Orthorhombic SnSiSe4 from first principles

This crystal was built from SnSiO4 (C2; itself made from SiO2 by substitution) by replacing O by Se.

We optimised the atoms and lattice with plane-wave PBE in VASP, keeping the symmetry. We then ran the hybrid HSE06@PBE (GPAW) on the result. For comparison we relaxed it with the machine-learned potential MACE-MPA-0.

Computing times, on virtual CPUs of a shared server
Method | k-points | One run
PBE (VASP) | 4×4×4 | not given
mBJ (VASP) | 4×4×4 | not given
HSE06@PBE (GPAW) | 3×3×3 | 5.2 min on 8 CPUs
MACE-MPA-0 | n/a | under 1 s on 1 CPU
One run is the wall time to compute the 12-atom cell from scratch, at fixed geometry with those k-points, plus any analysis of its bands, orbitals and charges, which differs between methods.

An atom moved by 1.1 Å as the cell relaxed, so its bonds may not be those that it was built with. The HSE06@PBE k-mesh misses a band edge, which was reached by a step of 0.51 eV along the PBE bands.

Band gap (eV): PBE gives 0.98, HSE06@PBE gives 1.81
Formation energy (eV/atom): PBE gives −0.300, MACE-MPA-0 gives −0.324
Volume per atom (Å³): PBE gives 34.61, MACE-MPA-0 gives 33.87
Bulk modulus (GPa): MACE-MPA-0 gives 15

In PBE the gap is direct; the valence edge is mainly Se p; the conduction edge is mainly Se p and Sn s. Local-orbital optB88-vdW in the program SIESTA has no result, as it relaxes the crystal to another structure.

At 0 K, MACE-MPA-0 finds no imaginary vibration in a supercell of 24 atoms.

The crystal is orthorhombic (Fmm2). Its primitive cell in POSCAR format:
SnSiSe4
1.0
0 -6.494 0
-7.9654 3.247 -0.0021
0.0021 3.247 -8.0294
Se Si Sn
8 2 2
Direct
0.2839 0 0.3574
0.3298 0.3363 0
0.9934 0.6637 0
0.3468 0.7519 0.72
0.8749 0.2481 0.28
0.6268 0.7519 0.28
0.9265 0 0.6426
0.595 0.2481 0.72
0.9327 0 0.3764
0.5563 0 0.6236
0.9426 0.3515 0
0.5911 0.6485 0